Relaxed structures: ZnSnF6

In ZnSnF6, every F atom was replaced by H, Cl or Br. Each began in the structure of ZnSnF6, and the atoms and the lattice relaxed within its symmetry.

ZnSnF6 (R-3), relaxed in PBEsol (VASP):
{"group": "R-3", "cell": {"a": 5.188, "c": 13.947}, "sites": [["F", "18f", 0.0031, 0.6282, 0.2491], ["Sn", "3b", 0, 0, 0.5], ["Zn", "3a", 0, 0, 0]]}

ZnSnF6 (R-3), relaxed in r2SCAN (GPAW):
{"group": "R-3", "cell": {"a": 5.094, "c": 14.018}, "sites": [["F", "18f", 0.004, 0.3696, 0.2485], ["Sn", "3b", 0, 0, 0.5], ["Zn", "3a", 0, 0, 0]]}

ZnSnF6 (R-3), relaxed in rMS-RPBEl (VASP):
{"group": "R-3", "cell": {"a": 5.491, "c": 14.085}, "sites": [["F", "18f", 0.0055, 0.4143, 0.2486], ["Sn", "3b", 0, 0, 0.5], ["Zn", "3a", 0, 0, 0]]}

ZnSnF6 (R-3), relaxed in BLYP (SIESTA):
{"group": "R-3", "cell": {"a": 5.263, "c": 14.304}, "sites": [["F", "18f", 0.0035, 0.6401, 0.2492], ["Sn", "3b", 0, 0, 0.5], ["Zn", "3a", 0, 0, 0]]}

ZnSnH6 (R-3), relaxed in r2SCAN (GPAW):
{"group": "R-3", "cell": {"a": 4.749, "c": 12.544}, "sites": [["H", "18f", 0.0087, 0.3834, 0.7478], ["Sn", "3b", 0, 0, 0.5], ["Zn", "3a", 0, 0, 0]]}

ZnSnCl6 (R-3), relaxed in PBEsol (VASP):
{"group": "R-3", "cell": {"a": 6.14, "c": 16.683}, "sites": [["Cl", "18f", 0.0004, 0.3399, 0.2508], ["Sn", "3b", 0, 0, 0.5], ["Zn", "3a", 0, 0, 0]]}

ZnSnCl6 (R-3), relaxed in r2SCAN (GPAW):
{"group": "R-3", "cell": {"a": 6.169, "c": 16.814}, "sites": [["Cl", "18f", 0.002, 0.3431, 0.2503], ["Sn", "3b", 0, 0, 0.5], ["Zn", "3a", 0, 0, 0]]}

ZnSnCl6 (R-3), relaxed in rMS-RPBEl (VASP):
{"group": "R-3", "cell": {"a": 6.442, "c": 17.028}, "sites": [["Cl", "18f", 0.004, 0.6401, 0.2499], ["Sn", "3b", 0, 0, 0.5], ["Zn", "3a", 0, 0, 0]]}

ZnSnBr6 (R-3), relaxed in rMS-RPBEl (VASP):
{"group": "R-3", "cell": {"a": 6.903, "c": 18.103}, "sites": [["Br", "18f", 0.002, 0.3627, 0.2507], ["Sn", "3b", 0, 0, 0.5], ["Zn", "3a", 0, 0, 0]]}

ZnSnBr6 (R-3), relaxed in BLYP (SIESTA):
{"group": "R-3", "cell": {"a": 6.938, "c": 18.412}, "sites": [["Br", "18f", 0.0014, 0.6576, 0.748], ["Sn", "3b", 0, 0, 0.5], ["Zn", "3a", 0, 0, 0]]}
